Crystal record: Cr3Co6InGa2 (Immm)

Cr3Co6InGa2 was built from CrCo2In (Fm-3m) by replacing 66.7% of the In by Ga in an ordered pattern.

How was it computed?
r2SCAN: meta-GGA DFT, gave the structure
PBEsol: plane-wave DFT, relaxed for itself
SevenNet-0: machine-learned potential, relaxed for itself

Computing times, on virtual CPUs of a shared AMD EPYC server
Method | k-points | One run
r2SCAN | 8×8×8 | 3.6 min on 2 CPUs
PBEsol | 8×8×8 | 2.4 min on 2 CPUs
r2SCAN (second run) | 8×8×8 | 1.7 min on 2 CPUs
SevenNet-0 | n/a | under 1 s on 1 CPU
PBEsol+DMFT (w2dynamics) | 8×8×8 | not given
One run is the wall time to compute the 12-atom cell from scratch, at fixed geometry with those k-points, plus any analysis of its bands, orbitals and charges, which differs between methods. DMFT's k-points and times are for primitive cells, which can have fewer atoms, and one run covers its bands and all the iterations of its loop.

r2SCAN tends to overstate a metal's moments. The density of states is a broadened average over interpolated bands, and can be 20% or more from the value at the Fermi level itself. Bulk Cr3Co6InGa2 was computed with parallel spins. At its relaxed geometry under PBEsol, one antiparallel start ends about 40 meV per magnetic atom higher, and no other order was tried.

Where are the atoms?
Orthorhombic, Immm (No. 71), with a = 4.064 Å, b = 5.791 Å, c = 12.198 Å
Cr 4i (0, 0, 0.3332), 2a (0, 0, 0)
Co 8l (0, 0.242, 0.1712), 4h (1/2, 0.233, 0)
Ga 4j (1/2, 0, 0.1685)
In 2d (0, 1/2, 0)

What is known of its stability?
At 0 K, r2SCAN finds no imaginary vibration at the zone centre. In r2SCAN it is unstable against its elements.

What does the calculation predict?
Property | r2SCAN | PBEsol | SevenNet-0
Formation energy (eV/atom) | 0.037 | −0.008 | −0.056
Spin moment per atom (μB) | 0.80 | 0.76 | n/a
Volume per atom (Å³) | 11.96 | 11.74 | 12.26
Bulk modulus (GPa) | n/a | 216 | 184
Density of states within 0.4 eV of E_F (states/eV per atom) | 0.89 | 1.02 | n/a
Shear modulus (GPa) | n/a | 77 | 29
Debye temperature from elasticity (K) | n/a | 430 | 269

It has no band gap in r2SCAN, and the states at the Fermi level are mainly Cr d and Co d. Dynamical mean-field theory (PBEsol+DMFT in w2dynamics; U = 7.3 eV and J = 0.88 eV on Co d; U = 4.5 eV and J = 0.7 eV on Cr d) describes the paramagnet at 600 K. Such results depend on U and J. The paramagnet is a bad metal, in which d electrons of Cr scatter too strongly to form quasiparticles, so it has no mass enhancement. It has unscreened d moments of up to 2.7 μB.